Relaxed structures: Hf6TiC7

One point defect at a time was put into Hf6TiC7: C vacancy (site 1 of 4); C interstitial. The perfect cell has 42 atoms. Its lattice was held, and the atoms relaxed.

Hf6TiC7 (R-3m), relaxed in r2SCAN:
{"group": "R-3m", "cell": {"a": 3.255, "c": 55.684}, "sites": [["C", "3b", 0, 0, 0.5], ["C", "6c", 0, 0, 0.0701], ["C", "6c", 0, 0, 0.215], ["C", "6c", 0, 0, 0.3553], ["Hf", "6c", 0, 0, 0.1425], ["Hf", "6c", 0, 0, 0.2875], ["Hf", "6c", 0, 0, 0.4275], ["Ti", "3a", 0, 0, 0]]}

A neutral C vacancy (site 1 of 4) in Hf6TiC7 (R-3m), 42-atom cell, relaxed in r2SCAN:
41
Lattice="4.8831 -2.8193 0 4.8831 2.8193 0 -1.6277 0.9398 18.5612" pbc="T T T"
Ti 0.146 -0.085 0.061
Ti 6.365 -0.085 0.062
Ti 3.256 0.169 0.062
C 1.627 -0.94 1.194
C 4.883 -0.939 1.194
C 3.255 1.879 1.194
Hf 3.256 -1.88 2.554
Hf 1.628 0.94 2.624
Hf 4.883 0.94 2.624
C 0.002 -0.001 3.899
C 3.255 0.002 3.9
C 6.509 -0.001 3.9
Hf 1.63 -0.941 5.268
Hf 4.881 -0.941 5.268
Hf 3.256 1.882 5.268
C 3.255 -1.879 6.592
C 1.628 0.94 6.594
C 4.883 0.94 6.594
Hf 0 0 7.938
Hf 3.256 0.001 7.938
Hf 6.51 -0.001 7.938
C 1.628 -0.94 9.283
C 4.883 -0.94 9.282
C 3.255 1.879 9.282
Hf 3.254 -1.879 10.607
Hf 1.628 0.938 10.607
Hf 4.884 0.941 10.607
C -0.001 0.001 11.975
C 3.256 0 11.975
C 6.511 -0.001 11.975
Hf 1.627 -0.94 13.298
Hf 4.883 -0.94 13.26
Hf 3.255 1.88 13.26
C 3.263 -1.884 14.681
C 1.628 0.949 14.681
C 4.876 0.935 14.681
Hf 6.511 -0.078 15.938
Hf -0.067 0.039 15.939
Hf 3.323 0.039 15.938
C 4.883 -0.941 17.332
C 3.256 1.88 17.332

A neutral C vacancy (site 1 of 4) in Hf6TiC7 (R-3m), 42-atom cell, relaxed in PBEsol (doubtful: it relaxed to a cell whose proportions differ from the given one's by over 8%):
41
Lattice="4.8478 -2.7989 0 4.8478 2.7989 0 -1.6159 0.933 18.4219" pbc="T T T"
Ti 0.135 -0.078 0.058
Ti 6.329 -0.078 0.058
Ti 3.232 0.155 0.058
C 1.616 -0.933 1.182
C 4.847 -0.933 1.182
C 3.231 1.866 1.182
Hf 3.232 -1.866 2.533
Hf 1.616 0.933 2.594
Hf 4.848 0.933 2.594
C 0.002 -0.001 3.871
C 3.231 0.002 3.871
C 6.462 0 3.871
Hf 1.618 -0.934 5.223
Hf 4.846 -0.934 5.223
Hf 3.232 1.868 5.223
C 3.232 -1.866 6.543
C 1.616 0.933 6.545
C 4.848 0.933 6.545
Hf 0 0 7.877
Hf 3.232 0 7.877
Hf 6.463 0 7.877
C 1.616 -0.933 9.212
C 4.848 -0.933 9.212
C 3.232 1.866 9.212
Hf 3.231 -1.865 10.531
Hf 1.616 0.931 10.532
Hf 4.849 0.934 10.532
C -0.001 0.001 11.883
C 3.233 0 11.883
C 6.464 -0.001 11.883
Hf 1.616 -0.933 13.203
Hf 4.848 -0.933 13.168
Hf 3.232 1.866 13.168
C 3.241 -1.871 14.57
C 1.616 0.943 14.57
C 4.839 0.928 14.57
Hf 6.464 -0.072 15.828
Hf -0.062 0.036 15.828
Hf 3.294 0.036 15.828
C 4.848 -0.934 17.207
C 3.232 1.866 17.207

A neutral C interstitial in Hf6TiC7 (R-3m), 42-atom cell, relaxed in r2SCAN:
43
Lattice="4.8831 -2.8193 0 4.8831 2.8193 0 -1.6277 0.9398 18.5612" pbc="T T T"
C 3.628 -2.095 0.388
C 4.74 -1.115 1.095
C 8.219 -0.728 1.095
C 1.588 -0.917 1.304
Hf 1.574 0.944 2.595
Hf 4.853 0.984 2.595
Hf 3.166 -1.828 2.665
C -0.026 0.015 3.901
C 3.221 0.038 3.904
C 6.461 0.011 3.904
Hf 1.6 -0.924 5.291
Hf 4.861 -0.928 5.274
Hf 3.234 1.893 5.274
C 3.245 -1.873 6.596
C 1.618 0.942 6.595
C 4.876 0.947 6.595
Hf 0.005 -0.003 7.946
Hf 3.261 -0.002 7.945
Hf 6.515 -0.004 7.945
C 1.649 -0.952 9.281
C 4.903 -0.951 9.279
C 3.275 1.868 9.279
Hf 3.29 -1.899 10.613
Hf 1.662 0.919 10.614
Hf 4.919 0.92 10.614
C 0.049 -0.028 11.962
C 3.308 -0.028 11.963
C 6.562 -0.031 11.963
Hf 1.695 -0.978 13.289
Hf 4.948 -0.977 13.275
Hf 3.32 1.842 13.275
C 3.341 -1.929 14.649
C 1.707 0.895 14.654
C 4.962 0.894 14.654
Hf 0.1 -0.057 15.926
Hf 3.352 -0.053 15.946
Hf 6.605 -0.057 15.946
C 4.992 -0.975 17.29
C 3.34 1.803 17.29
C 1.735 -1.002 17.486
Ti -1.233 0.712 18.431
Ti 4.813 0.837 18.52
Ti 1.681 1.052 18.52

A neutral C interstitial in Hf6TiC7 (R-3m), 42-atom cell, relaxed in PBEsol (doubtful: it relaxed to a cell whose proportions differ from the given one's by over 8%):
43
Lattice="4.8478 -2.7989 0 4.8478 2.7989 0 -1.6159 0.933 18.4219" pbc="T T T"
C 3.579 -2.066 0.395
C 4.707 -1.113 1.081
C 8.165 -0.721 1.081
C 1.59 -0.918 1.282
Hf 1.574 0.937 2.566
Hf 4.823 0.968 2.566
Hf 3.153 -1.821 2.652
C -0.019 0.011 3.873
C 3.203 0.034 3.879
C 6.42 0.008 3.879
Hf 1.592 -0.919 5.245
Hf 4.831 -0.924 5.232
Hf 3.216 1.876 5.232
C 3.225 -1.862 6.549
C 1.61 0.934 6.547
C 4.844 0.938 6.547
Hf 0.008 -0.004 7.885
Hf 3.24 -0.003 7.884
Hf 6.47 -0.006 7.884
C 1.638 -0.946 9.211
C 4.869 -0.945 9.209
C 3.253 1.854 9.209
Hf 3.266 -1.886 10.535
Hf 1.651 0.912 10.535
Hf 4.883 0.913 10.535
C 0.047 -0.027 11.87
C 3.282 -0.027 11.872
C 6.513 -0.03 11.872
Hf 1.68 -0.97 13.192
Hf 4.91 -0.969 13.18
Hf 3.294 1.83 13.18
C 3.314 -1.913 14.537
C 1.691 0.893 14.54
C 4.92 0.888 14.54
Hf 0.097 -0.056 15.814
Hf 3.32 -0.051 15.831
Hf 6.552 -0.051 15.831
C 4.951 -0.964 17.16
C 3.311 1.792 17.16
C 1.719 -0.993 17.355
Ti -1.234 0.713 18.293
Ti 4.763 0.832 18.386
Ti 1.661 1.056 18.386
